Relaxed structures: HfGe3O8

Biaxial strain was applied to HfGe3O8 in the (001) plane. Positive strain is tensile. Indices refer to the conventional cell of the ordered crystal (Cmmm). The atoms and the rest of the lattice relaxed, so that the only stress is the imposed one.

HfGe3O8 (Cmmm), -1.2% biaxial strain in the (001) plane, relaxed in r2SCAN (VASP):
{"group": "Cmmm", "cell": {"a": 6.252, "b": 6.375, "c": 5.998}, "sites": [["Ge", "2a", 0, 0, 0], ["Ge", "4l", 0, 0.5, 0.2423], ["Hf", "2d", 0, 0, 0.5], ["O", "4i", 0, 0.303, 0], ["O", "4j", 0, 0.3183, 0.5], ["O", "8o", 0.2016, 0, 0.233]]}

HfGe3O8 (Cmmm), -1.2% biaxial strain in the (001) plane, relaxed in PBEsol (Quantum ESPRESSO):
{"group": "Cmmm", "cell": {"a": 6.27, "b": 6.394, "c": 6.018}, "sites": [["Ge", "2a", 0, 0, 0], ["Ge", "4l", 0, 0.5, 0.2423], ["Hf", "2d", 0, 0, 0.5], ["O", "4i", 0, 0.3033, 0], ["O", "4j", 0, 0.3185, 0.5], ["O", "8o", 0.2012, 0, 0.2331]]}

HfGe3O8 (Cmmm), -2.4% biaxial strain in the (001) plane, relaxed in r2SCAN (VASP):
{"group": "Cmmm", "cell": {"a": 6.176, "b": 6.297, "c": 6.051}, "sites": [["Ge", "2a", 0, 0, 0], ["Ge", "4l", 0, 0.5, 0.2421], ["Hf", "2d", 0, 0, 0.5], ["O", "4i", 0, 0.3024, 0], ["O", "4j", 0, 0.3186, 0.5], ["O", "8o", 0.2015, 0, 0.2329]]}

HfGe3O8 (Cmmm), -2.4% biaxial strain in the (001) plane, relaxed in PBEsol (Quantum ESPRESSO):
{"group": "Cmmm", "cell": {"a": 6.194, "b": 6.317, "c": 6.072}, "sites": [["Ge", "2a", 0, 0, 0], ["Ge", "4l", 0, 0.5, 0.242], ["Hf", "2d", 0, 0, 0.5], ["O", "4i", 0, 0.3027, 0], ["O", "4j", 0, 0.3188, 0.5], ["O", "8o", 0.2012, 0, 0.233]]}

HfGe3O8 (Cmmm), -3.6% biaxial strain in the (001) plane, relaxed in r2SCAN (VASP):
{"group": "Cmmm", "cell": {"a": 6.1, "b": 6.22, "c": 6.109}, "sites": [["Ge", "2a", 0, 0, 0], ["Ge", "4l", 0, 0.5, 0.2419], ["Hf", "2d", 0, 0, 0.5], ["O", "4i", 0, 0.3021, 0], ["O", "4j", 0, 0.3191, 0.5], ["O", "8o", 0.2012, 0, 0.2329]]}

HfGe3O8 (Cmmm), -3.6% biaxial strain in the (001) plane, relaxed in PBEsol (Quantum ESPRESSO):
{"group": "Cmmm", "cell": {"a": 6.118, "b": 6.239, "c": 6.131}, "sites": [["Ge", "2a", 0, 0, 0], ["Ge", "4l", 0, 0.5, 0.2417], ["Hf", "2d", 0, 0, 0.5], ["O", "4i", 0, 0.3023, 0], ["O", "4j", 0, 0.3193, 0.5], ["O", "8o", 0.2008, 0, 0.233]]}

HfGe3O8 (Cmmm), -3.6% biaxial strain in the (001) plane, other dimensions held, relaxed in r2SCAN (VASP):
{"group": "Cmmm", "cell": {"a": 6.1, "b": 6.22, "c": 5.95}, "sites": [["Ge", "2a", 0, 0, 0], ["Ge", "4l", 0, 0.5, 0.242], ["Hf", "2d", 0, 0, 0.5], ["O", "4i", 0, 0.3015, 0], ["O", "4j", 0, 0.3187, 0.5], ["O", "8o", 0.2024, 0, 0.2323]]}

HfGe3O8 (Cmmm), -3.6% biaxial strain in the (001) plane, other dimensions held, relaxed in PBEsol (Quantum ESPRESSO):
{"group": "Cmmm", "cell": {"a": 6.118, "b": 6.239, "c": 5.968}, "sites": [["Ge", "2a", 0, 0, 0], ["Ge", "4l", 0, 0.5, 0.242], ["Hf", "2d", 0, 0, 0.5], ["O", "4i", 0, 0.3017, 0], ["O", "4j", 0, 0.3189, 0.5], ["O", "8o", 0.2022, 0, 0.2323]]}
